Relaxed structures: HfAl2

In HfAl2, one Hf atom in 12 was replaced by Sc or Ta. All runs used one cell of 36 atoms, in which the atoms and the lattice relaxed.

Sc substituting for Hf in HfAl2 (P63/mmc), 1 in 12, relaxed in PBE:
{"group": "P31m", "cell": {"a": 9.101, "c": 8.734}, "sites": [["Al", "3c", 0, 0.1629, 0.7505], ["Al", "3c", 0, 0.3331, 0.9999], ["Al", "3c", 0, 0.334, 0.5], ["Al", "3c", 0, 0.5042, 0.2499], ["Al", "6d", 0.163, 0.8292, 0.2492], ["Al", "6d", 0.1703, 0.5041, 0.7504], ["Hf", "1a", 0, 0, 0.0635], ["Hf", "2b", "1/3", "2/3", 0.0651], ["Hf", "2b", "1/3", "2/3", 0.4354], ["Hf", "3c", 0, 0.6642, 0.5656], ["Hf", "3c", 0, 0.6669, 0.9351], ["Sc", "1a", 0, 0, 0.4345]]}

Ta substituting for Hf in HfAl2 (P63/mmc), 1 in 12, relaxed in r2SCAN:
{"group": "P31m", "cell": {"a": 9.032, "c": 8.632}, "sites": [["Al", "3c", 0, 0.1623, 0.7497], ["Al", "3c", 0, 0.3321, 0.4997], ["Al", "3c", 0, 0.3337, 0.0004], ["Al", "3c", 0, 0.5041, 0.2501], ["Al", "6d", 0.1624, 0.8297, 0.2509], ["Al", "6d", 0.1707, 0.5039, 0.7494], ["Hf", "1a", 0, 0, 0.0682], ["Hf", "2b", "1/3", "2/3", 0.0631], ["Hf", "2b", "1/3", "2/3", 0.4351], ["Hf", "3c", 0, 0.6671, 0.936], ["Hf", "3c", 0, 0.6721, 0.5625], ["Ta", "1a", 0, 0, 0.4384]]}

Ta substituting for Hf in HfAl2 (P63/mmc), 1 in 12, relaxed in PBE:
{"group": "P31m", "cell": {"a": 9.073, "c": 8.688}, "sites": [["Al", "3c", 0, 0.1624, 0.7497], ["Al", "3c", 0, 0.3321, 0.4997], ["Al", "3c", 0, 0.3337, 0.0005], ["Al", "3c", 0, 0.5041, 0.2501], ["Al", "6d", 0.1624, 0.8297, 0.251], ["Al", "6d", 0.1707, 0.5038, 0.7493], ["Hf", "1a", 0, 0, 0.0683], ["Hf", "2b", "1/3", "2/3", 0.0631], ["Hf", "2b", "1/3", "2/3", 0.435], ["Hf", "3c", 0, 0.6671, 0.9359], ["Hf", "3c", 0, 0.6722, 0.5625], ["Ta", "1a", 0, 0, 0.4386]]}
